LiNbRuGe (F-43m)

LiNbRuGe was derived from LiNbRuSi (F-43m) by replacing Si by Ge.

Method
Structure relaxed by PBEsol in the program VASP. Relaxed separately: the hybrid HSE06 (VASP), the machine-learned potential PET-OMat-S+D3(BJ) and r2SCAN (GPAW).

Computing times, on virtual CPUs of a shared Intel Xeon server
Method | k-points | One run
PBEsol (VASP) | 8×8×8 | not given
r2SCAN (GPAW) | 8×8×8 | 40 s on 2 CPUs
r2SCANh (VASP) | 4×4×4 | not given
HSE06 (VASP) | 4×4×4 | not given
RPA@r2SCAN (VASP) | n/a | not given
PET-OMat-S+D3(BJ) | n/a | under 1 s on 1 CPU
One run is the wall time to compute the 4-atom cell from scratch, at fixed geometry with those k-points, plus any analysis of its bands, orbitals and charges, which differs between methods. Semilocal runs correct the energies, forces and stresses of r2SCANh (VASP) and HSE06 (VASP) for a coarse k-mesh, and a single run's time leaves them out. The RPA's time for a cell covers about twenty starts of its program, on the primitive cell and several k-meshes, which count as one run.

The HSE06 k-mesh is coarse, which can put its gap about 0.05 eV off.

Structure
The crystal is cubic (F-43m). Its primitive cell in POSCAR format:
LiNbRuGe
1.0
0 3.0255 3.0255
3.0255 0 3.0255
3.0255 3.0255 0
Li Ge Nb Ru
1 1 1 1
Direct
0 0 0
0.25 0.25 0.25
0.75 0.75 0.75
0.5 0.5 0.5

Properties
Band gap (eV): PBEsol gives 0.36, HSE06 gives 1.00, r2SCAN gives 0.60
Formation energy (eV/atom): PBEsol gives −0.458, HSE06 gives −0.599, PET-OMat-S+D3(BJ) gives −0.500, r2SCAN gives −0.490
Volume per atom (Å³): PBEsol gives 13.85, HSE06 gives 13.87, PET-OMat-S+D3(BJ) gives 13.84, r2SCAN gives 14.09
Mean static permittivity: PBEsol gives 42.8
Bulk modulus (GPa): PBEsol gives 183, PET-OMat-S+D3(BJ) gives 180, r2SCAN gives 181
Harmonic-mean electron mass (m_e): PBEsol gives 0.328, HSE06 gives 0.348, r2SCAN gives 0.344
Harmonic-mean hole mass (m_e): PBEsol gives 0.59, HSE06 gives 0.53, r2SCAN gives 0.58
Long-wavelength refractive index: PBEsol gives 5.01

In PBEsol the gap is indirect; the valence edge is mainly Ru d and Nb d; the conduction edge is mainly Nb d. GAM in the program VASP disagrees on the formation energy, giving −0.255 eV/atom.

Stability
At 0 K, PBEsol finds no imaginary vibration at the zone centre. The RPA's numerical error is about 5 meV per atom in a crystal with a clear gap and 15 in one without, or at times three times that, so it doesn't resolve smaller differences. In RPA@r2SCAN (VASP), at the PBEsol geometry and so with some strain energy, this crystal's formation energy from the elements is −0.459 eV/atom.